Relaxed structures: LaPd2Al2

Films of LaPd2Al2 with (100) faces were cut to different thicknesses. Each has the bulk's composition, and bare surfaces. The in-plane lattice was held at the bulk's, and all atoms relaxed.

The (100) surface of LaPd2Al2 (P4/nmm), 4.4 Å film, relaxed in PBEsol (GPAW):
10
Lattice="4.4017 0 0 0 9.9669 0 0 0 15.2009" pbc="T T F"
Al 0 8.81 6.267
Al 2.201 5.065 6.58
Pd 0 6.326 6.6
Pd 2.201 9.945 6.676
La 0 2.278 6.756
La 2.201 7.689 8.445
Pd 0 0.022 8.525
Pd 2.201 3.641 8.601
Al 0 4.902 8.621
Al 2.201 1.157 8.934

The (100) surface of LaPd2Al2 (P4/nmm), 6.6 Å film, relaxed in PBEsol (GPAW):
15
Lattice="4.4017 0 0 0 9.9669 0 0 0 17.4017" pbc="T T F"
Al 0 8.807 6.358
Pd 0 6.313 6.595
Pd 2.201 9.891 6.63
La 0 2.354 6.659
Al 2.201 5.064 6.653
Pd 0 0.012 8.701
Al 2.201 1.171 8.701
Pd 2.201 3.626 8.701
Al 0 4.99 8.701
La 2.201 7.599 8.701
La 0 2.354 10.743
Al 2.201 5.064 10.749
Pd 0 6.313 10.807
Pd 2.201 9.891 10.772
Al 0 8.807 11.043

The (100) surface of LaPd2Al2 (P4/nmm), 8.8 Å film, relaxed in PBEsol (GPAW):
20
Lattice="4.4017 0 0 0 9.9669 0 0 0 19.6026" pbc="T T F"
Al 0 8.735 6.361
Al 2.201 5.047 6.574
Pd 0 6.241 6.611
La 0 2.365 6.73
Pd 2.201 9.86 6.696
Pd 0 0.014 8.604
Pd 2.201 3.653 8.627
La 2.201 7.543 8.652
Al 2.201 1.179 8.801
Al 0 4.99 8.803
Al 2.201 4.977 10.799
Al 0 8.788 10.801
La 0 2.424 10.95
Pd 0 6.313 10.976
Pd 2.201 9.953 10.999
Pd 0 0.107 12.906
La 2.201 7.602 12.873
Pd 2.201 3.726 12.992
Al 0 4.92 13.028
Al 2.201 1.232 13.242
